Monoclinic Hf2ZrNiSi4 from first principles

This crystal was derived from Hf2TiNiSi4 (Pm; itself made from TiSi by substitution) by replacing Ti by Zr.

Method
PBE: plane-wave DFT (VASP), gave the structure
MACE-MPA-0: machine-learned potential, relaxed for itself

Computing times, on virtual CPUs of a shared server
Method | k-points | One run
PBE (VASP) | 8×10×6 | 2.9 min on 4 CPUs
r2SCAN+rVV10 (VASP) | 8×10×6 | 7.2 min on 16 CPUs
MACE-MPA-0 | n/a | under 1 s on 1 CPU
One run is the wall time to compute the 8-atom cell from scratch, at fixed geometry with those k-points, plus any analysis of its bands, orbitals and charges, which differs between methods.

The density of states is a broadened average over interpolated bands, and can be 20% or more from the value at the Fermi level itself. The properties listed below are for a state with no moment on Ni.

Properties
Property | PBE | MACE-MPA-0
Formation energy (eV/atom) | −0.588 | −0.614
Volume per atom (Å³) | 16.64 | 16.24
Bulk modulus (GPa) | n/a | 137
Density of states at E_F (states/eV per atom) | 0.52 | n/a

It has no band gap in PBE.

Stability
At 0 K, MACE-MPA-0 finds no imaginary vibration in a supercell of 64 atoms.

Structure
data_Hf2ZrNiSi4
_symmetry_space_group_name_H-M 'Pm'
_symmetry_Int_Tables_number 6
_cell_length_a 5.118
_cell_length_b 3.75
_cell_length_c 7.035
_cell_angle_alpha 90
_cell_angle_beta 99.73
_cell_angle_gamma 90
loop_
_atom_site_label
_atom_site_fract_x
_atom_site_fract_y
_atom_site_fract_z
Si1 0.9229 0.5 0.5692
Si2 0.2048 0 0.5109
Si3 0.2923 0 0.9646
Si4 0.587 0.5 0.0377
Zr1 0.777 0 0.8193
Ni1 0.4592 0.5 0.5654
Hf1 0.6473 0 0.3267
Hf2 0.1095 0.5 0.2063